PdNiSi2 (Pmm2)

The starting structure is that of NiSi (Pmmn), with 1/2 of the Ni replaced by Pd in one ordered arrangement.

Method
We optimised the atoms and lattice with plane-wave PBEsol in VASP, keeping the symmetry.

Computing times, on virtual CPUs of a shared server
Method | k-points | One run
PBEsol (VASP) | 11×10×2 | 3.6 min on 2 CPUs
r2SCAN (VASP) | 11×10×2 | 6.9 min on 4 CPUs
One run is the wall time to compute the 12-atom cell from scratch, at fixed geometry with those k-points, plus any analysis of its bands, orbitals and charges, which differs between methods.

The properties listed below are for a state with no moment on Ni. The density of states is a broadened average over interpolated bands, and can be 20% or more from the value at the Fermi level itself. The k-mesh alone can make changes of about 3% in the density of states, so its trend here is hardly resolved.

Structure
The crystal is orthorhombic (Pmm2). Its primitive cell in extended XYZ format, in Å:
12
Lattice="0 0 -3.2989 0 3.1611 0 14.6101 0 0" pbc="T T T"
Si 0.646 0 0
Si 4.027 1.581 -1.649
Si 5.516 0 0
Si 9.153 1.581 -1.649
Si 10.657 0 0
Si 13.748 1.581 -1.649
Ni 3.211 0 0
Ni 12.945 0 0
Ni 11.462 1.581 -1.649
Pd 1.623 1.581 -1.649
Pd 8.185 0 0
Pd 6.488 1.581 -1.649

Stability
Local-orbital PBE in the program CP2K and the machine-learned potential PET-OMat-S relax the crystal into a higher symmetry, or very nearly so.

Properties
Formation energy (eV/atom): PBEsol gives −0.540
Volume per atom (Å³): PBEsol gives 12.70
Density of states within 0.4 eV of E_F (states/eV per atom): PBEsol gives 0.28

It has no band gap in PBEsol.